Computed properties of GdGaO3 (Pm-3m)

GdGaO3 was derived from LaGaO3 (Pm-3m) by replacing La by Gd.

The geometry is from PBEsol (VASP, 520 eV cutoff) under symmetry constraints. Single-point runs followed with the hybrid HSE06 (VASP) and BLYP+U+SOC (VASP; U = 6 eV on Pr f, U = 6 eV on Nd f, U = 6 eV on Gd f).

Computing times, on virtual CPUs of a shared Intel Xeon server
Method | k-points | One run
PBEsol (VASP) | 10×10×10 | 1.9 min on 2 CPUs
BLYP+U+SOC (VASP) | 10×10×10 | 3.9 min on 6 CPUs
r2SCAN (VASP) | 10×10×10 | 67 s on 6 CPUs
mBEEF (VASP) | 10×10×10 | 2.4 min on 4 CPUs
TPSSh (VASP) | 6×6×6 | 21 min on 16 CPUs
HSE06 (VASP) | 10×10×10 | 48 min on 16 CPUs
HSE06+BSE (VASP) | 6×6×6 | 17 min on 16 CPUs
One run is the wall time to compute the 5-atom cell from scratch, at fixed geometry with those k-points, plus any analysis of its bands, orbitals and charges, which differs between methods. HSE06 (VASP) takes its exact exchange from every second k-point along each axis. The time of a method with +BSE in its name includes its semilocal bands and screening, but not the run whose gap it borrows.

A machine-learned potential finds that this structure, once disturbed, distorts and gains at least 211 meV per atom. PBEsol: Without U the 4f levels lie too near the Fermi level. HSE06: An open 4f shell can settle in one of several states. BLYP+U+SOC: An open 4f shell can settle in one of several states; the spins' axis needn't be the easy one; the orbital moments and any gap depend on which of an open shell's states the run finds, which needn't be the lowest. The spins were started parallel, and another order may lie lower.

Method | Band gap (eV) | Formation energy (eV/atom) | Spin moment per atom (μB) | Volume per atom (Å³)
PBEsol | 1.70 | −2.601 | 1.40 | 11.04
HSE06 | 4.04 | n/a | 1.40 | n/a
BLYP+U+SOC | 2.72 | n/a | 1.39 | n/a

In PBEsol the valence edge is mainly O p; the conduction edge is mainly Gd f.

A sample of this composition has been made, with a cell that fits Pnma (quoted by Senyshyn et al., 2005).

At 0 K, the machine-learned potential MACE-MPA-0 finds it unstable, with imaginary vibration at the zone centre (down to 116i cm⁻¹).

data_GdGaO3
_symmetry_space_group_name_H-M 'Pm-3m'
_symmetry_Int_Tables_number 221
_cell_length_a 3.807
_cell_length_b 3.807
_cell_length_c 3.807
_cell_angle_alpha 90
_cell_angle_beta 90
_cell_angle_gamma 90
loop_
_atom_site_label
_atom_site_fract_x
_atom_site_fract_y
_atom_site_fract_z
O1 0 0.5 0.5
Ga1 0.5 0.5 0.5
Gd1 0 0 0